Relaxed structures: InBAsP

Films of InBAsP with (100) faces were cut to different thicknesses. Each has the bulk's composition, and bare surfaces. Indices refer to the conventional cell of the ordered crystal (Pmn21). The in-plane lattice was held at the bulk's, and all atoms relaxed.

The (100) surface of InBAsP (Pmn21), 3.7 Å film, relaxed in PBEsol (VASP):
8
Lattice="7.5974 0 0 0 5.3257 0 0 0 14.8459" pbc="T T F"
P 1.26 0.754 6.242
As 4.472 1.428 6.453
B 2.882 0.281 7.097
In 6.581 0.2 7.311
In 1.017 2.863 7.535
B 4.715 2.944 7.749
As 3.125 4.09 8.393
P 6.338 3.417 8.604

The (100) surface of InBAsP (Pmn21), 5.5 Å film, relaxed in PBEsol (VASP):
12
Lattice="7.5974 0 0 0 5.3257 0 0 0 16.6919" pbc="T T F"
P 1.336 1.022 6.115
As 4.4 1.611 6.47
In 6.606 0.124 6.683
B 2.861 0.293 6.949
In 1.114 2.353 8.346
B 4.683 2.584 8.346
P 6.406 3.5 8.346
As 3.074 4.102 8.346
B 2.861 0.293 9.743
In 6.606 0.124 10.009
As 4.4 1.611 10.222
P 1.336 1.022 10.577

The (100) surface of InBAsP (Pmn21), 7.4 Å film, relaxed in PBEsol (VASP):
16
Lattice="7.5974 0 0 0 5.3257 0 0 0 18.5378" pbc="T T F"
P 1.346 0.996 6.117
As 4.36 1.634 6.502
In 6.582 0.22 6.766
B 2.857 0.3 7.008
In 1.071 2.446 8.218
B 4.633 2.674 8.332
P 6.369 3.553 8.28
As 3.067 4.154 8.427
As 4.531 1.491 10.11
B 2.964 0.011 10.206
P 1.228 0.89 10.257
In 6.527 5.109 10.32
B 4.741 2.963 11.53
In 1.015 2.883 11.772
As 3.238 4.297 12.035
P 6.251 3.659 12.421
